Relaxed structures: Ti3MoSi4

Biaxial strain was applied to Ti3MoSi4 in the (001) plane. Positive strain is tensile. Indices refer to the conventional cell of the ordered crystal (Pm). The atoms and the rest of the lattice relaxed, so that the only stress is the imposed one.

Ti3MoSi4 (Pm), -1.5% biaxial strain in the (001) plane, relaxed in r2SCAN (VASP):
{"group": "Pm", "cell": {"a": 4.881, "b": 3.597, "c": 6.508, "beta": 90.57}, "sites": [["Mo", "1b", 0.1264, 0.5, 0.8214], ["Si", "1a", 0.1455, 0, 0.5433], ["Si", "1a", 0.356, 0, 0.0426], ["Si", "1b", 0.6469, 0.5, 0.9547], ["Si", "1b", 0.8546, 0.5, 0.458], ["Ti", "1a", 0.6298, 0, 0.6766], ["Ti", "1a", 0.8681, 0, 0.1809], ["Ti", "1b", 0.3726, 0.5, 0.3225]]}

Ti3MoSi4 (Pm), -1.5% biaxial strain in the (001) plane, relaxed in PBEsol (VASP):
{"group": "Pm", "cell": {"a": 4.861, "b": 3.59, "c": 6.452, "beta": 90.53}, "sites": [["Mo", "1b", 0.1277, 0.5, 0.8214], ["Si", "1a", 0.1472, 0, 0.543], ["Si", "1a", 0.3547, 0, 0.0434], ["Si", "1b", 0.6485, 0.5, 0.955], ["Si", "1b", 0.8524, 0.5, 0.4574], ["Ti", "1a", 0.6307, 0, 0.677], ["Ti", "1a", 0.8676, 0, 0.1805], ["Ti", "1b", 0.3711, 0.5, 0.3223]]}

Ti3MoSi4 (Pm), -3% biaxial strain in the (001) plane, relaxed in r2SCAN (VASP):
{"group": "Pm", "cell": {"a": 4.807, "b": 3.542, "c": 6.619, "beta": 90.48}, "sites": [["Mo", "1b", 0.1267, 0.5, 0.8185], ["Si", "1a", 0.1481, 0, 0.5421], ["Si", "1a", 0.3531, 0, 0.0415], ["Si", "1b", 0.6491, 0.5, 0.9554], ["Si", "1b", 0.8522, 0.5, 0.4591], ["Ti", "1a", 0.6303, 0, 0.6791], ["Ti", "1a", 0.8677, 0, 0.1847], ["Ti", "1b", 0.3729, 0.5, 0.3196]]}

Ti3MoSi4 (Pm), -3% biaxial strain in the (001) plane, relaxed in PBEsol (VASP):
{"group": "Pm", "cell": {"a": 4.787, "b": 3.535, "c": 6.564, "beta": 90.45}, "sites": [["Mo", "1b", 0.1279, 0.5, 0.8186], ["Si", "1a", 0.1498, 0, 0.5416], ["Si", "1a", 0.3518, 0, 0.0424], ["Si", "1b", 0.6505, 0.5, 0.9558], ["Si", "1b", 0.85, 0.5, 0.4585], ["Ti", "1a", 0.6313, 0, 0.6795], ["Ti", "1a", 0.8672, 0, 0.1844], ["Ti", "1b", 0.3714, 0.5, 0.3193]]}

Ti3MoSi4 (Pm), -4.5% biaxial strain in the (001) plane, relaxed in r2SCAN (VASP):
{"group": "Pm", "cell": {"a": 4.733, "b": 3.488, "c": 6.751, "beta": 90.37}, "sites": [["Mo", "1b", 0.1273, 0.5, 0.8156], ["Si", "1a", 0.1513, 0, 0.5407], ["Si", "1a", 0.3494, 0, 0.0399], ["Si", "1b", 0.6519, 0.5, 0.9564], ["Si", "1b", 0.8491, 0.5, 0.4605], ["Ti", "1a", 0.631, 0, 0.6819], ["Ti", "1a", 0.8669, 0, 0.1893], ["Ti", "1b", 0.3731, 0.5, 0.3156]]}

Ti3MoSi4 (Pm), -4.5% biaxial strain in the (001) plane, relaxed in PBEsol (VASP):
{"group": "Pm", "cell": {"a": 4.713, "b": 3.481, "c": 6.699, "beta": 90.36}, "sites": [["Mo", "1b", 0.1285, 0.5, 0.8156], ["Si", "1a", 0.1531, 0, 0.5402], ["Si", "1a", 0.3481, 0, 0.0407], ["Si", "1b", 0.6532, 0.5, 0.9569], ["Si", "1b", 0.8471, 0.5, 0.4601], ["Ti", "1a", 0.6321, 0, 0.6824], ["Ti", "1a", 0.8663, 0, 0.189], ["Ti", "1b", 0.3715, 0.5, 0.3152]]}

Ti3MoSi4 (Pm), -4.5% biaxial strain in the (001) plane, other dimensions held, relaxed in r2SCAN (VASP):
{"group": "Pm", "cell": {"a": 4.733, "b": 3.488, "c": 6.412, "beta": 90.59}, "sites": [["Mo", "1b", 0.1276, 0.5, 0.82], ["Si", "1a", 0.1477, 0, 0.5409], ["Si", "1a", 0.3547, 0, 0.0433], ["Si", "1b", 0.6489, 0.5, 0.9562], ["Si", "1b", 0.8511, 0.5, 0.4581], ["Ti", "1a", 0.6303, 0, 0.6784], ["Ti", "1a", 0.8685, 0, 0.1824], ["Ti", "1b", 0.3713, 0.5, 0.3207]]}

Ti3MoSi4 (Pm), -4.5% biaxial strain in the (001) plane, other dimensions held, relaxed in PBEsol (VASP):
{"group": "Pm", "cell": {"a": 4.713, "b": 3.481, "c": 6.356, "beta": 90.54}, "sites": [["Mo", "1b", 0.1288, 0.5, 0.82], ["Si", "1a", 0.1493, 0, 0.5405], ["Si", "1a", 0.3535, 0, 0.0443], ["Si", "1b", 0.6502, 0.5, 0.9564], ["Si", "1b", 0.849, 0.5, 0.4574], ["Ti", "1a", 0.6312, 0, 0.6787], ["Ti", "1a", 0.868, 0, 0.1821], ["Ti", "1b", 0.3699, 0.5, 0.3205]]}
